Magnetic moments of PrCr9Cd2 (R-3m)

The starting structure is that of CaMg2Ni9 (R-3m), with Ca replaced by Pr, Ni replaced by Cr, and Mg replaced by Cd.

VASP relaxed the atoms and the lattice in PBE, with PBE PAW potentials (Cr_pv, Cd, Pr_3), a 520 eV cutoff, Gaussian smearing of 0.1 eV and 6×6×6 k-points along the computed cell's own vectors. The spins are collinear and spin–orbit coupling is left out, so no moment has an orbital part. An atom's moment is the part within a sphere round it, so the atoms' moments needn't add up to the cell's. In a test, a search of spin orders like the one below ended with antiparallel spins for three in four known antiferromagnets, and with parallel ones for seven in eight ferromagnets.

Computing times, on virtual CPUs of a shared Intel Xeon server
Method | k-points | Work | Runs | Total CPU time
PBE (VASP) | 6×6×6 | 1 cell of 12 atoms, relaxed | 7 | 18 h
A total includes any relaxation, mostly from another method's geometry, and further runs for band edges, spin states, other properties or references, whose cells and meshes can differ.

The 4f electrons of Pr are frozen in the core, as in Pr³⁺, so no computed moment includes theirs. By Hund's rules the free ion has 3.2 μB, from spin and orbit together, and a crystal's field can lower that. The PBE formation energy is against the pure elements, each relaxed by the same method, and has no fitted corrections. In a test on known compounds, such values lay typically 0.05 eV per atom from measured enthalpies, and over 0.18 in one case of ten.

The crystal is trigonal (R-3m). Its 12-atom cell in POSCAR format:
PrCr9Cd2
1.0
2.54 4.3994 0
-2.54 4.3994 0
0 -2.9329 7.9914
Cr Cd Pr
9 2 1
Direct
0.4126 0.9196 0.7448
0.4126 0.4126 0.7448
0.9196 0.4126 0.7448
0.0804 0.5874 0.2552
0.5874 0.0804 0.2552
0.5874 0.5874 0.2552
0.5 0.5 0.5
0.3356 0.3356 0.0068
0.6644 0.6644 0.9932
0.1415 0.1415 0.4244
0.8585 0.8585 0.5756
0 0 0

Spin moments in μB, without the 4f electrons of Pr, in the same order of atoms:
PBE: −0.11 −0.11 −0.11 −0.11 −0.11 −0.11 0.41 0.19 0.19 0.00 0.00 0.00

Net spin moment of the 12-atom cell, without the 4f electrons of Pr: PBE gives 0.17 μB
Formation energy: PBE gives 0.480 eV/atom
Volume: PBE gives 14.88 Å³ per atom

In PBE the state given has parallel spins, and no gap or one of under 0.1 eV. Its spins started with sizes of 3 μB on Cr. The crystal was first relaxed from a start with parallel spins, and two other patterns of signs were then tried at that geometry. The first state is the one given. The nearest other had antiparallel spins that cancel, and lay within 1 meV per atom of Cr of it, above or below. So small a difference leaves the true order open. The relaxation kept the symmetry of the atoms and their starting spins. Any distortions of under 0.02 Å were then averaged out.

As the formation energy is positive, the crystal is unstable against its elements in this method.